Crystal record: Mg2Cd2CaZnO6 (Cm)

This crystal was modelled from MgCdZnO3 (Cm; itself made from ZnO by substitution) by replacing 50% of the Zn by Ca in an ordered pattern.

r2SCAN: meta-GGA DFT (our DFT code), gave the structure
HSE06: hybrid DFT (VASP), at the r2SCAN geometry
PBEsol: plane-wave DFT (our DFT code), relaxed for itself
SevenNet-0: machine-learned potential, relaxed for itself

Computing times, on virtual CPUs of a shared Intel Xeon (Granite Rapids) server
Method | k-points | One run
r2SCAN (our DFT code) | 7×7×3 | 99 s on 1 CPU
PBEsol (our DFT code) | 7×7×3 | 46 s on 1 CPU
rSCAN (VASP) | 7×7×3 | not given
HSE06 (VASP) | 4×4×2 | not given
SevenNet-0 | n/a | under 1 s on 1 CPU
One run is the wall time to compute the 12-atom cell from scratch, at fixed geometry with those k-points, plus any analysis of its bands, orbitals and charges, which differs between methods.

Property | r2SCAN | HSE06 | PBEsol | SevenNet-0
Band gap (eV) | 1.76 | 2.78 | 1.25 | n/a
Formation energy (eV/atom) | −2.090 | n/a | −1.921 | −1.924
Volume per atom (Å³) | 14.07 | n/a | 14.00 | 14.68
Mean static permittivity | 7.9 | n/a | n/a | n/a
Bulk modulus (GPa) | n/a | n/a | 108 | 96
Harmonic-mean electron mass (m_e) | 0.288 | n/a | 0.247 | n/a

In r2SCAN the gap is nearly direct; the valence edge is mainly O p and Cd d; the conduction edge is mainly O s and Cd s.

At 0 K, r2SCAN finds no imaginary vibration at the zone centre.

Monoclinic, Cm (No. 8), with a = 12.593 Å, b = 3.426 Å, c = 8.064 Å, β = 103.8°
O 2a (0.2496, 0, 0.382), 2a (0.9970, 0, 0.366), 2a (0.9396, 0, 0.749), 2a (0.6346, 0, 0.674), 2a (0.5853, 0, 0.086), 2a (0.3299, 0, 0.999)
Mg 2a (0.1030, 0, 0.224), 2a (0.0537, 0, 0.612)
Ca 2a (0.7213, 0, 0.946)
Zn 2a (0.4532, 0, 0.890)
Cd 2a (0.3946, 0, 0.274), 2a (0.7777, 0, 0.558)

Ca has 4 O at 2.17 to 2.27 Å; Mg has 4 O at 1.94 to 2.02 Å; Zn has 4 O at 1.96 to 2.04 Å.